Relaxed structures: ZnIn2Se4

In ZnIn2Se4, every Zn atom was replaced by Ca, Cd or Hg. Each began in the structure of ZnIn2Se4, and the atoms and the lattice relaxed within its symmetry.

CdIn2Se4 (Aem2), relaxed in PBEsol (Quantum ESPRESSO):
{"group": "Aem2", "cell": {"a": 8.26, "b": 8.239, "c": 11.542}, "sites": [["Cd", "4a", 0, 0, 0.4952], ["In", "4b", 0.5, 0, 0.0051], ["In", "4c", 0.2439, 0.25, 0.2501], ["Se", "4c", 0.0278, 0.25, 0.8569], ["Se", "4c", 0.4767, 0.25, 0.8642], ["Se", "8d", 0.2512, 0.0259, 0.6393]]}

HgIn2Se4 (Aem2), relaxed in PBEsol (Quantum ESPRESSO):
{"group": "Aem2", "cell": {"a": 8.257, "b": 8.266, "c": 11.554}, "sites": [["Hg", "4a", 0, 0, 0.4932], ["In", "4b", 0.5, 0, 0.0062], ["In", "4c", 0.2428, 0.25, 0.2496], ["Se", "4c", 0.0318, 0.25, 0.8541], ["Se", "4c", 0.4786, 0.25, 0.8657], ["Se", "8d", 0.251, 0.0265, 0.6406]]}

CdIn2Se4 (Aem2), held on the lattice of ZnIn2Se4, relaxed in PBEsol (Quantum ESPRESSO):
{"group": "Aem2", "cell": {"a": 8.024, "b": 8.032, "c": 11.461}, "sites": [["Cd", "4a", 0, 0, 0.4959], ["In", "4b", 0.5, 0, 0.0042], ["In", "4c", 0.2429, 0.25, 0.2497], ["Se", "4c", 0.0369, 0.25, 0.855], ["Se", "4c", 0.4691, 0.25, 0.8611], ["Se", "8d", 0.2508, 0.0341, 0.6421]]}
